Crystal record: HfScPdAu3 (Imm2)

This crystal was modelled from Zr2PdAu3 (P4mm) by replacing Zr by Sc, then replacing 50% of the Sc by Hf in an ordered pattern.

How was it computed?
Structure relaxed by r2SCAN in our DFT code. Relaxed separately: the hybrid HSE06 (our DFT code) and PBEsol (our DFT code).

Computing times, on virtual CPUs of a shared AMD EPYC server
Method | k-points | One run
r2SCAN (our DFT code) | 7×7×7 | 2.4 min on 2 CPUs
PBEsol (our DFT code) | 7×7×7 | 2.6 min on 1 CPU
TM (VASP) | 7×7×7 | not given
r2SCAN+SOC (our DFT code) | 7×7×7 | 2.9 min on 8 CPUs
HISS (our DFT code) | 7×7×7 | 2.2 min on 16 CPUs
HSE06 (our DFT code) | 7×7×7 | 2.1 min on 16 CPUs
One run is the wall time to compute the 12-atom cell from scratch, at fixed geometry with those k-points, plus any analysis of its bands, orbitals and charges, which differs between methods.

HSE06 tends to make a metal's bands too wide and its moments too large, so a GGA is often nearer to measurement. The density of states is a broadened average over interpolated bands, and can be 20% or more from the value at the Fermi level itself.

What does the calculation predict?
Formation energy (eV/atom): r2SCAN gives −0.830, HSE06 gives −0.861, PBEsol gives −0.810
Volume per atom (Å³): r2SCAN gives 17.90, HSE06 gives 17.94, PBEsol gives 17.49
Bulk modulus (GPa): PBEsol gives 161
Density of states within 0.4 eV of E_F (states/eV per atom): r2SCAN gives 0.32, HSE06 gives 0.27, PBEsol gives 0.34
Shear modulus (GPa): PBEsol gives 60
Debye temperature from elasticity (K): PBEsol gives 262

It has no band gap in r2SCAN. It has none in HISS or HSE06 either.

What is known of its stability?
At 0 K, r2SCAN finds no imaginary vibration at the zone centre. Its r2SCAN energy of mixing from Sc2PdAu3 and Hf2PdAu3 in the P4mm structure is −20 meV/atom.

Where are the atoms?
data_HfScPdAu3
_symmetry_space_group_name_H-M 'Imm2'
_symmetry_Int_Tables_number 44
_cell_length_a 4.965
_cell_length_b 4.965
_cell_length_c 17.426
_cell_angle_alpha 90
_cell_angle_beta 90
_cell_angle_gamma 90
loop_
_atom_site_label
_atom_site_fract_x
_atom_site_fract_y
_atom_site_fract_z
Sc1 0 0 0.9999
Hf1 0 0 0.4999
Sc2 0 0.5 0.2448
Hf2 0.5 0 0.245
Pd1 0 0 0.1678
Pd2 0 0 0.6648
Au1 0 0 0.3295
Au2 0 0 0.8271
Au3 0 0.5 0.0806
Au4 0.5 0 0.0821
Au5 0 0.5 0.4175
Au6 0.5 0 0.4157